Relaxed structures: CdZnSeS

Biaxial strain was applied to CdZnSeS in the (001) plane. Positive strain is tensile. Indices refer to the conventional cell of the ordered crystal (Pmm2). On the tetragonal axes of the simpler crystal in which S and Se aren't told apart, (001) is of the type {001}. The atoms and the rest of the lattice relaxed, so that the only stress is the imposed one.

CdZnSeS (Pmm2), -1% biaxial strain in the (001) plane, relaxed in PBE (VASP):
{"group": "Pmm2", "cell": {"a": 4.034, "b": 4.082, "c": 5.957}, "sites": [["Cd", "1d", 0.5, 0.5, 0.5132], ["S", "1c", 0.5, 0, 0.7733], ["Se", "1b", 0, 0.5, 0.2249], ["Zn", "1a", 0, 0, 0.9886]]}

CdZnSeS (Pmm2), -2% biaxial strain in the (001) plane, relaxed in PBE (VASP):
{"group": "Pmm2", "cell": {"a": 3.994, "b": 4.041, "c": 6.029}, "sites": [["Cd", "1d", 0.5, 0.5, 0.513], ["S", "1c", 0.5, 0, 0.7732], ["Se", "1b", 0, 0.5, 0.2251], ["Zn", "1a", 0, 0, 0.9887]]}

CdZnSeS (Pmm2), -3% biaxial strain in the (001) plane, relaxed in PBE (VASP):
{"group": "Pmm2", "cell": {"a": 3.953, "b": 4.0, "c": 6.1}, "sites": [["Cd", "1d", 0.5, 0.5, 0.5127], ["S", "1c", 0.5, 0, 0.7731], ["Se", "1b", 0, 0.5, 0.2253], ["Zn", "1a", 0, 0, 0.9889]]}

CdZnSeS (Pmm2), -3% biaxial strain in the (001) plane, other dimensions held, relaxed in PBE (VASP):
{"group": "Pmm2", "cell": {"a": 3.953, "b": 4.0, "c": 5.885}, "sites": [["Cd", "1d", 0.5, 0.5, 0.5134], ["S", "1c", 0.5, 0, 0.7737], ["Se", "1b", 0, 0.5, 0.2245], ["Zn", "1a", 0, 0, 0.9883]]}
